Relaxed structures: Ga10AlInP10As2

One point defect at a time was put into Ga10AlInP10As2: P vacancy (site 6 of 10); P interstitial; As interstitial. The perfect cell has 24 atoms. Its lattice was held, and the atoms relaxed.

A neutral P vacancy (site 6 of 10) in Ga10AlInP10As2 (P1), 24-atom cell, relaxed in PBEsol:
23
Lattice="0.0005 7.7646 0.0004 2.2505 3.8821 -6.4696 -10.0908 -1.9418 0.0122" pbc="T T T"
P -4.61 3.873 -5.452
P -1.001 5.91 -5.397
P -4.543 7.701 -5.43
P -1.128 9.658 -5.437
P -7.843 1.929 -5.344
Ga -5.829 5.778 -4.633
Al -2.28 7.744 -4.579
Ga -5.603 1.897 -4.526
Ga 1.221 5.857 -4.464
In -2.237 3.936 -4.37
Ga 1.043 9.805 -4.429
Ga -5.646 5.798 -2.071
Ga -2.298 7.772 -2.053
Ga -5.545 1.951 -2.022
Ga -8.957 3.732 -1.951
Ga -8.972 0.123 -1.911
Ga -2.091 3.895 -1.771
P -6.696 0.003 -1.186
P -6.71 3.859 -1.172
P -3.372 5.819 -1.171
As 0.021 7.744 -1.204
P -3.319 1.959 -1.124
As 0.123 3.883 -0.534

A neutral P interstitial in Ga10AlInP10As2 (P1), 24-atom cell, relaxed in PBEsol:
25
Lattice="0.0005 7.7646 0.0004 2.2505 3.8821 -6.4696 -10.0908 -1.9418 0.0122" pbc="T T T"
P -0.91 5.91 -6.054
P -4.714 3.871 -5.353
P -4.549 7.722 -5.343
P -7.89 1.893 -5.238
P -7.82 5.833 -5.142
Al -2.267 7.46 -4.868
In -2.294 4.092 -4.844
P -1.181 9.574 -4.847
Ga -5.684 1.878 -4.455
Ga 1.083 5.818 -4.534
Ga 1.15 9.679 -4.353
Ga -5.602 5.834 -4.317
P -1.637 5.954 -3.199
Ga -8.825 3.894 -2.073
Ga -5.589 1.939 -2.031
Ga -8.839 0.021 -1.936
P -3.217 1.983 -1.812
Ga -5.51 5.812 -1.84
Ga -2.163 4.141 -1.649
Ga -2.276 7.584 -1.616
P -6.653 0.012 -1.089
P -6.649 3.857 -1.104
As 0.1 7.76 -1.078
As 0.17 3.925 -1.005
P -3.44 5.802 -0.602

A neutral As interstitial in Ga10AlInP10As2 (P1), 24-atom cell, spin-polarized, relaxed in PBEsol:
25
Lattice="0.0005 7.7646 0.0004 2.2505 3.8821 -6.4696 -10.0908 -1.9418 0.0122" pbc="T T T"
P -0.654 6.54 -5.824
P -4.463 3.938 -5.355
P -7.819 2.03 -5.273
P -4.431 7.848 -5.336
P -1.062 9.983 -5.274
P -7.694 5.963 -5.226
Al -2.156 7.971 -4.605
Ga -5.588 2.021 -4.46
Ga 1.247 5.955 -4.496
Ga 1.165 9.791 -4.495
Ga -5.487 5.883 -4.442
In -2.071 4.539 -4.23
As -3.14 2.097 -2.776
Ga -2.164 7.399 -2.159
Ga -8.984 0.037 -2.051
Ga -5.819 1.909 -1.965
Ga -8.845 4.018 -2.032
Ga -5.583 5.864 -1.969
Ga -2.218 3.864 -1.337
P -6.843 -0.057 -1.09
P -6.674 3.941 -1.085
As 0.163 4.005 -1.089
As -0.022 7.817 -1.128
P -3.42 5.829 -0.984
P -3.829 1.157 -0.683
